Rb3AlGa2Bi3H3 (R3)

Rb3AlGa2Bi3H3 was modelled from RbGaBiH (P3m1) by replacing 33.3% of the Ga by Al in an ordered pattern. Relaxed with r2SCAN (GPAW) in place of r2SCAN (our DFT code), this cell has a mean distance from Ga to its nearest neighbour of 1.66 Å in place of 1.63 Å, so its geometry is uncertain.

How was it computed?
Our DFT code relaxed the cell in r2SCAN, with our DFT code's soft PAW datasets, plane waves to 500 eV, Gaussian smearing of 0.02 eV. A copy was also relaxed with the hybrid HSE06 (our DFT code) and PBEsol (our DFT code).

Computing times, on virtual CPUs of a shared AMD EPYC server
Method | k-points | One run
r2SCAN (our DFT code) | 4×4×4 | 56 s on 1 CPU
r2SCAN (GPAW) | 4×4×4 | not given
PBEsol (our DFT code) | 4×4×4 | 29 s on 1 CPU
r2SCAN+D3(BJ) (GPAW) | 4×4×4 | not given
TASK (VASP) | 4×4×4 | not given
HSE06 (our DFT code) | 2×2×2 | 46 s on 1 CPU
HISS+SOC (our DFT code) | 2×2×2 | 2.5 min on 2 CPUs
One run is the wall time to compute the 12-atom cell from scratch, at fixed geometry with those k-points, plus any analysis of its bands, orbitals and charges, which differs between methods. Semilocal runs correct the energies, forces and stresses of HSE06 (our DFT code) and HISS+SOC (our DFT code) for a coarse k-mesh, and a single run's time leaves them out.

Spin-orbit coupling is left out of the properties listed below, though the crystal holds Bi. The HSE06 k-mesh is coarse, which can put its gap about 0.1 eV off.

Where are the atoms?
The crystal is trigonal (R3). Its primitive cell in extended XYZ format, in Å:
12
Lattice="-2.2594 -3.9133 6.3251 4.5187 0 6.3251 -2.2594 3.9133 6.3251" pbc="T T T"
H -2.259 -1.304 7.202
H 0 2.609 7.204
H 2.259 -1.304 7.206
Al -2.259 -1.304 8.852
Ga 0 2.609 8.837
Ga 2.259 -1.304 8.839
Rb -0.001 -0.005 18.946
Rb 0.005 0.002 6.296
Rb -0.004 0.003 12.621
Bi 0.01 -2.615 9.807
Bi 2.249 1.299 9.807
Bi -2.259 1.317 9.807

Rb has 3 H at 2.76 to 2.77 Å.

What is known of its stability?
At 0 K, r2SCAN finds no imaginary vibration at the zone centre.

What does the calculation predict?
Property | r2SCAN | HSE06 | PBEsol
Band gap (eV) | 0.33 | 0.58 | 0.05
Formation energy (eV/atom) | −0.352 | −0.311 | −0.257
Volume per atom (Å³) | 27.96 | 28.22 | 27.20
Bulk modulus (GPa) | n/a | n/a | 23
Harmonic-mean electron mass (m_e) | 0.028 | 0.041 | n/a
Harmonic-mean hole mass (m_e) | 0.05 | 0.08 | n/a

In r2SCAN the gap is direct in this ordered cell; the valence edge is mainly Bi p. TASK in the program VASP disagrees on the band gap, giving 0.84 eV.